Tetragonal YPdAl5 from first principles

YPdAl5 was built from YNiAl5 (P4/mmm) by replacing Ni by Pd.

How was it computed?
The DFT code relaxed the cell in r2SCAN, with the DFT code's soft PAW datasets, plane waves to 500 eV, Gaussian smearing of 0.1 eV. A copy was also relaxed with PBEsol.

Computing times, on virtual CPUs of a shared AMD EPYC server
Method | k-points | One run
r2SCAN | 10×10×6 | 45 s on 1 CPU
PBEsol | 10×10×6 | 31 s on 1 CPU
r2SCAN+rVV10 | 10×10×6 | 27 s on 1 CPU
HSE06 | 8×8×5 | 41 s on 4 CPUs
One run is the wall time to compute the 7-atom cell from scratch, at fixed geometry with those k-points, plus any analysis of its bands, orbitals and charges, which differs between methods.

The resistivity is only the part that phonons cause in a perfect, ordered crystal, by the Boltzmann equation with harmonic phonons and no thermal expansion. In tests, half of 74 compounds measured 1.1 to 2 times r2SCAN's value, or 1.2 to 2.1 times PBEsol's, in part from their defects. A quarter measured more, carbides often several times as much, and a few about a third less than was computed. The mean over directions is the inverse of the mean conductivity, and is near a polycrystal's value.

Where are the atoms?
data_YPdAl5
_symmetry_space_group_name_H-M 'P4/mmm'
_symmetry_Int_Tables_number 123
_cell_length_a 4.303
_cell_length_b 4.303
_cell_length_c 6.882
_cell_angle_alpha 90
_cell_angle_beta 90
_cell_angle_gamma 90
loop_
_atom_site_label
_atom_site_fract_x
_atom_site_fract_y
_atom_site_fract_z
Al1 0.5 0.5 0
Al2 0 0.5 0.2993
Pd1 0 0 0.5
Y1 0 0 0

What is known of its stability?
At 0 K, r2SCAN finds no imaginary vibration in a supercell of 126 atoms, though the machine-learned potential MACE-MPA-0 finds it unstable, with imaginary vibration in a supercell of 56 atoms (down to 46i cm⁻¹).

What does the calculation predict?
Property | Method and value
Formation energy (eV/atom) | r2SCAN gives −0.556, PBEsol gives −0.540
Volume per atom (Å³) | r2SCAN gives 18.21, PBEsol gives 17.97
Resistivity from phonons at 300 K (mean over directions), in μΩ cm | r2SCAN gives 12.1, PBEsol gives 12.3
Bulk modulus (GPa) | PBEsol gives 96

It has no band gap in r2SCAN, and the states at the Fermi level are mainly Al p and Y d. It has none in HSE06 either.